Relaxed structures: Sb2SSeTe

Sheets with different numbers of (001) layers were taken from layered Sb2SSeTe, stacked as in the bulk. Indices refer to the conventional cell of the ordered crystal (P-1). Each sheet stands free in vacuum, and its atoms and in-plane lattice relaxed.

Sb2SSeTe (P21/m), relaxed in PBE+D3(BJ) (VASP):
{"group": "P2_1/m", "cell": {"a": 7.017, "b": 4.056, "c": 10.042, "beta": 104.91}, "sites": [["S", "2e", 0.0334, 0.25, 0.3321], ["Sb", "2e", 0.1459, 0.75, 0.1899], ["Sb", "2e", 0.3341, 0.75, 0.8097], ["Se", "2e", 0.2484, 0.25, 0.0069], ["Te", "2e", 0.4362, 0.25, 0.625]]}

A sheet of Sb2SSeTe (P21/m), 1 layer, relaxed in PBE+D3(BJ) (VASP):
10
Lattice="6.9805 0.0046 0 -0.0027 4.0421 0 0 0 20.3128" pbc="T T F"
Te 2.94 1.012 6.47
S 6.386 3.036 6.934
Sb 4.146 3.034 8.24
Sb 0.535 1.011 8.348
Se 1.733 3.033 10.125
Se 5.244 1.014 10.188
Sb 6.442 3.036 11.964
Sb 2.832 1.012 12.072
S 0.591 1.011 13.378
Te 4.038 3.034 13.843

A sheet of Sb2SSeTe (P21/m), 2 layers, relaxed in PBE+D3(BJ) (VASP):
20
Lattice="6.9993 0.0051 0 -0.0024 4.0509 0 0 0 30.2002" pbc="T T F"
Te 2.984 1.006 6.563
S 6.429 3.033 7.02
Sb 4.186 3.032 8.335
Sb 0.562 1.004 8.416
Se 1.759 3.029 10.184
Se 5.299 1.007 10.282
Sb 2.855 1.005 12.095
Sb 6.488 3.033 12.065
S 0.644 1.003 13.463
Te 4.048 3.03 13.885
Te 5.581 1.003 16.315
S 1.986 3.025 16.738
Sb 3.141 1 18.135
Sb 6.774 3.029 18.105
Se 4.33 3.027 19.918
Se 0.87 0.999 20.017
Sb 2.068 3.024 21.784
Sb 5.443 1.002 21.865
S 3.2 1 23.18
Te 6.645 3.028 23.637
